Relaxed structures: BaMgTe2O7

A uniaxial stress strained BaMgTe2O7 along [100]. Positive strain is tensile. The atoms and the rest of the lattice relaxed, so that the only stress is the imposed one.

BaMgTe2O7 (Ama2), relaxed in r2SCAN (VASP):
{"group": "Ama2", "cell": {"a": 5.572, "b": 15.257, "c": 7.308}, "sites": [["Ba", "4b", 0.25, 0.2087, 0.8718], ["Mg", "4b", 0.25, 0.1178, 0.3577], ["O", "4a", 0, 0, 0.9971], ["O", "4b", 0.25, 0.3643, 0.3693], ["O", "4b", 0.25, 0.4857, 0.8365], ["O", "8c", 0.0058, 0.1436, 0.5598], ["O", "8c", 0.0058, 0.3444, 0.681], ["Te", "4b", 0.25, 0.422, 0.6101], ["Te", "4b", 0.25, 0.427, 0.1266]]}

BaMgTe2O7 (Ama2), relaxed in PBE (GPAW):
{"group": "Ama2", "cell": {"a": 5.619, "b": 15.581, "c": 7.383}, "sites": [["Ba", "4b", 0.25, 0.2099, 0.8714], ["Mg", "4b", 0.25, 0.1151, 0.3568], ["O", "4a", 0, 0, 0.9966], ["O", "4b", 0.25, 0.365, 0.3693], ["O", "4b", 0.25, 0.4846, 0.8377], ["O", "8c", 0.006, 0.3452, 0.6803], ["O", "8c", 0.0062, 0.1437, 0.5607], ["Te", "4b", 0.25, 0.4224, 0.6104], ["Te", "4b", 0.25, 0.4258, 0.1265]]}

BaMgTe2O7 (Ama2), -3% uniaxial strain along [100], relaxed in r2SCAN (VASP):
{"group": "Ama2", "cell": {"a": 5.406, "b": 15.493, "c": 7.347}, "sites": [["Ba", "4b", 0.25, 0.2117, 0.8719], ["Mg", "4b", 0.25, 0.1148, 0.3581], ["O", "4a", 0, 0, 0.9977], ["O", "4b", 0.25, 0.3657, 0.3695], ["O", "4b", 0.25, 0.4843, 0.8366], ["O", "8c", 0.0018, 0.3452, 0.6795], ["O", "8c", 0.0083, 0.1444, 0.5597], ["Te", "4b", 0.25, 0.4224, 0.6102], ["Te", "4b", 0.25, 0.4263, 0.1283]]}

BaMgTe2O7 (Ama2), -3% uniaxial strain along [100], relaxed in PBE (GPAW):
{"group": "Ama2", "cell": {"a": 5.45, "b": 15.794, "c": 7.422}, "sites": [["Ba", "4b", 0.25, 0.2126, 0.8717], ["Mg", "4b", 0.25, 0.1125, 0.3573], ["O", "4a", 0, 0, 0.9971], ["O", "4b", 0.25, 0.3662, 0.3695], ["O", "4b", 0.25, 0.4832, 0.8377], ["O", "8c", 0.0019, 0.3459, 0.6788], ["O", "8c", 0.0088, 0.1445, 0.5605], ["Te", "4b", 0.25, 0.4227, 0.6105], ["Te", "4b", 0.25, 0.4251, 0.1281]]}

BaMgTe2O7 (Ama2), -1.5% uniaxial strain along [100], relaxed in r2SCAN (VASP):
{"group": "Ama2", "cell": {"a": 5.489, "b": 15.374, "c": 7.327}, "sites": [["Ba", "4b", 0.25, 0.2102, 0.8718], ["Mg", "4b", 0.25, 0.1163, 0.3579], ["O", "4a", 0, 0, 0.9974], ["O", "4b", 0.25, 0.365, 0.3694], ["O", "4b", 0.25, 0.4851, 0.8366], ["O", "8c", 0.0038, 0.3448, 0.6802], ["O", "8c", 0.007, 0.144, 0.5597], ["Te", "4b", 0.25, 0.4223, 0.6102], ["Te", "4b", 0.25, 0.4267, 0.1274]]}

BaMgTe2O7 (Ama2), -1.5% uniaxial strain along [100], relaxed in PBE (GPAW):
{"group": "Ama2", "cell": {"a": 5.534, "b": 15.688, "c": 7.402}, "sites": [["Ba", "4b", 0.25, 0.2113, 0.8716], ["Mg", "4b", 0.25, 0.1138, 0.357], ["O", "4a", 0, 0, 0.9968], ["O", "4b", 0.25, 0.3656, 0.3694], ["O", "4b", 0.25, 0.4839, 0.8377], ["O", "8c", 0.0039, 0.3456, 0.6795], ["O", "8c", 0.0075, 0.1441, 0.5606], ["Te", "4b", 0.25, 0.4225, 0.6105], ["Te", "4b", 0.25, 0.4254, 0.1273]]}

BaMgTe2O7 (Ama2), +1.5% uniaxial strain along [100], relaxed in r2SCAN (VASP):
{"group": "Ama2", "cell": {"a": 5.656, "b": 15.142, "c": 7.292}, "sites": [["Ba", "4b", 0.25, 0.2073, 0.8717], ["Mg", "4b", 0.25, 0.1191, 0.3576], ["O", "4a", 0, 0, 0.9967], ["O", "4b", 0.25, 0.3636, 0.3692], ["O", "4b", 0.25, 0.4864, 0.8363], ["O", "8c", 0.0045, 0.1432, 0.5598], ["O", "8c", 0.0078, 0.344, 0.6817], ["Te", "4b", 0.25, 0.4218, 0.61], ["Te", "4b", 0.25, 0.4273, 0.126]]}

BaMgTe2O7 (Ama2), +1.5% uniaxial strain along [100], relaxed in PBE (GPAW):
{"group": "Ama2", "cell": {"a": 5.703, "b": 15.476, "c": 7.366}, "sites": [["Ba", "4b", 0.25, 0.2086, 0.8712], ["Mg", "4b", 0.25, 0.1163, 0.3565], ["O", "4a", 0, 0, 0.9962], ["O", "4b", 0.25, 0.3644, 0.3693], ["O", "4b", 0.25, 0.4852, 0.8376], ["O", "8c", 0.0049, 0.1433, 0.5608], ["O", "8c", 0.008, 0.3449, 0.681], ["Te", "4b", 0.25, 0.4222, 0.6103], ["Te", "4b", 0.25, 0.4261, 0.1259]]}

BaMgTe2O7 (Ama2), +3% uniaxial strain along [100], relaxed in r2SCAN (VASP):
{"group": "Ama2", "cell": {"a": 5.74, "b": 15.023, "c": 7.276}, "sites": [["Ba", "4b", 0.25, 0.2058, 0.8717], ["Mg", "4b", 0.25, 0.1206, 0.3574], ["O", "4a", 0, 0, 0.9963], ["O", "4b", 0.25, 0.3628, 0.3691], ["O", "4b", 0.25, 0.487, 0.8361], ["O", "8c", 0.0031, 0.1428, 0.5599], ["O", "8c", 0.0099, 0.3435, 0.6824], ["Te", "4b", 0.25, 0.4215, 0.61], ["Te", "4b", 0.25, 0.4276, 0.1254]]}

BaMgTe2O7 (Ama2), +3% uniaxial strain along [100], relaxed in PBE (GPAW):
{"group": "Ama2", "cell": {"a": 5.787, "b": 15.371, "c": 7.35}, "sites": [["Ba", "4b", 0.25, 0.2074, 0.871], ["Mg", "4b", 0.25, 0.1175, 0.3563], ["O", "4a", 0, 0, 0.9959], ["O", "4b", 0.25, 0.3638, 0.3692], ["O", "4b", 0.25, 0.4858, 0.8374], ["O", "8c", 0.0035, 0.1429, 0.561], ["O", "8c", 0.0101, 0.3445, 0.6817], ["Te", "4b", 0.25, 0.4219, 0.6102], ["Te", "4b", 0.25, 0.4263, 0.1254]]}

BaMgTe2O7 (Ama2), +3% uniaxial strain along [100], other dimensions held, relaxed in r2SCAN (VASP):
{"group": "Ama2", "cell": {"a": 5.74, "b": 15.258, "c": 7.308}, "sites": [["Ba", "4b", 0.25, 0.2073, 0.8714], ["Mg", "4b", 0.25, 0.1184, 0.3567], ["O", "4a", 0, 0, 0.9978], ["O", "4b", 0.25, 0.3646, 0.3694], ["O", "4b", 0.25, 0.4865, 0.8361], ["O", "8c", 0.003, 0.1426, 0.5599], ["O", "8c", 0.0099, 0.345, 0.6819], ["Te", "4b", 0.25, 0.4223, 0.6102], ["Te", "4b", 0.25, 0.4269, 0.1255]]}

BaMgTe2O7 (Ama2), +3% uniaxial strain along [100], other dimensions held, relaxed in PBE (GPAW):
{"group": "Ama2", "cell": {"a": 5.787, "b": 15.581, "c": 7.383}, "sites": [["Ba", "4b", 0.25, 0.2086, 0.8707], ["Mg", "4b", 0.25, 0.1158, 0.3555], ["O", "4a", 0, 0, 0.9973], ["O", "4b", 0.25, 0.3653, 0.3695], ["O", "4b", 0.25, 0.4854, 0.8374], ["O", "8c", 0.0034, 0.1427, 0.5609], ["O", "8c", 0.0101, 0.3458, 0.6812], ["Te", "4b", 0.25, 0.4226, 0.6105], ["Te", "4b", 0.25, 0.4257, 0.1255]]}
